Ir2Ni2GeSi (P3m1)

The starting structure is that of Ni2Si (P6_3/mmc), with 1/2 of the Ni replaced by Ir and 1/2 of the Si replaced by Ge in one ordered arrangement.

PBE: plane-wave DFT (VASP), gave the structure
PET-OMat-S: machine-learned potential, relaxed for itself

Computing times, on virtual CPUs of a shared server
Method | k-points | One run
PBE (VASP) | 10×10×7 | 2 min on 1 CPU
r2SCAN (VASP) | 10×10×7 | 3.5 min on 4 CPUs
PET-OMat-S | n/a | under 1 s on 1 CPU
One run is the wall time to compute the 6-atom cell from scratch, at fixed geometry with those k-points, plus any analysis of its bands, orbitals and charges, which differs between methods.

A machine-learned potential finds that this structure, once disturbed, distorts and gains at least 62 meV per atom. The density of states is a broadened average over interpolated bands, and can be 20% or more from the value at the Fermi level itself. The properties listed below are for a state with no moment on Ni.

The crystal is trigonal (P3m1). Its primitive cell in extended XYZ format, in Å:
6
Lattice="4.0669 0 0 -2.0334 3.522 0 0 0 5.5282" pbc="T T T"
Si 0 0 1.682
Ni 0 0 4.113
Ni 0 2.348 5.395
Ge 2.033 1.174 4.237
Ir 2.033 1.174 1.189
Ir 0 2.348 2.733

Property | PBE | PET-OMat-S
Formation energy (eV/atom) | −0.301 | −0.290
Volume per atom (Å³) | 13.20 | 13.07
Bulk modulus (GPa) | n/a | 178
Density of states at E_F (states/eV per atom) | 0.59 | n/a

It has no band gap in PBE, and the states at the Fermi level are mainly Ni d and Ir d.

At 0 K, PET-OMat-S finds it unstable, with imaginary vibration in a supercell of 48 atoms (down to 58i cm⁻¹).